InTiF5 (Imm2)

The starting structure is a calculated one from the Alexandria database (agm005744420).

PBEsol: plane-wave DFT (our DFT code), gave the structure
HSE06: hybrid DFT (our DFT code), at the PBEsol geometry
PET-MAD-S 1.6: machine-learned potential, relaxed for itself
MGGAC: meta-GGA DFT (VASP), at the PBEsol geometry

Computing times, on virtual CPUs of a shared Intel Xeon server
Method | k-points | One run
PBEsol (our DFT code) | 7×7×7 | 79 s on 1 CPU
r2SCAN (VASP) | 7×7×7 | not given
MGGAC (VASP) | 7×7×7 | not given
HSE06 (our DFT code) | 4×4×4 | 2.1 min on 1 CPU
HSE12 (our DFT code) | 4×4×4 | 2.5 min on 1 CPU
PET-MAD-S 1.6 | n/a | under 1 s on 1 CPU
One run is the wall time to compute the 7-atom cell from scratch, at fixed geometry with those k-points, plus any analysis of its bands, orbitals and charges, which differs between methods. Semilocal runs correct the energies, forces and stresses of HSE06 (our DFT code) and HSE12 (our DFT code) for a coarse k-mesh, and a single run's time leaves them out.

MGGAC is a meta-GGA whose exchange comes from a model hole and depends on the kinetic energy density alone. The HSE06 k-mesh is coarse, which can put its gap about 0.05 eV off.

Orthorhombic, Imm2 (No. 44), with a = 7.616 Å, b = 8.923 Å, c = 3.906 Å
F 2b (1/2, 0, 0.004), 4c (0.256, 0, 0.500), 4d (0, 0.295, 0.014)
Ti 2b (1/2, 0, 0.498)
In 2a (0, 0, 0.002)

Ti has 6 F at 1.83 to 1.97 Å; In has 6 F at 2.63 to 2.77 Å.

Band gap (eV): PBEsol gives 1.51, HSE06 gives 2.32, MGGAC gives 1.18
Formation energy (eV/atom): PBEsol gives −2.904, PET-MAD-S 1.6 gives −3.159
Volume per atom (Å³): PBEsol gives 18.96, PET-MAD-S 1.6 gives 18.76
Bulk modulus (GPa): PBEsol gives 30
Harmonic-mean hole mass (m_e): PBEsol gives 0.90, HSE06 gives 0.91
Shear modulus (GPa): PBEsol gives 6
Debye temperature from elasticity (K): PBEsol gives 176
Highest TO phonon at Γ (cm⁻¹): PBEsol gives 588, PET-MAD-S 1.6 gives 595

In PBEsol the gap is indirect; the valence edge is mainly In s and F p; the conduction edge is mainly Ti d.

At 0 K, PBEsol finds no imaginary vibration at the zone centre, though PET-MAD-S 1.6 finds it unstable, with imaginary vibration in a supercell of 56 atoms (down to 73i cm⁻¹).